Crystal record: Pb4C3Ge (R3m)

Pb4C3Ge was built from Si4C3Ge (R3m; itself made from SiC by substitution) by replacing Si by Pb.

rev-vdW-DF2: plane-wave DFT (VASP), gave the structure

Computing times, on virtual CPUs of a shared server
Method | k-points | One run
rev-vdW-DF2 (VASP) | 12×12×12 | 2.6 min on 12 CPUs
r2SCAN (VASP) | 12×12×12 | 7.9 min on 4 CPUs
One run is the wall time to compute the 8-atom cell from scratch, at fixed geometry with those k-points, plus any analysis of its bands, orbitals and charges, which differs between methods.

A machine-learned potential finds that this structure, once disturbed, distorts and gains at least 48 meV per atom. The density of states is a broadened average over interpolated bands, and can be 20% or more from the value at the Fermi level itself. The formation energy's elemental references include diamond-cubic C.

The crystal is trigonal, R3m (No. 160, hexagonal axes), with a = 3.891 Å, c = 40.376 Å. Its sites are C 3a (0, 0, 0.0002), 3a (0, 0, 0.7430), 3a (0, 0, 0.2576); Pb 3a (0, 0, 0.0577), 3a (0, 0, 0.7997), 3a (0, 0, 0.5732), 3a (0, 0, 0.3156); Ge 3a (0, 0, 0.5030).

Method | Formation energy (eV/atom) | Volume per atom (Å³) | Density of states at E_F (states/eV per atom)
rev-vdW-DF2 | 1.251 | 22.06 | 0.22

It has no band gap in rev-vdW-DF2.

In rev-vdW-DF2 it is unstable against its elements.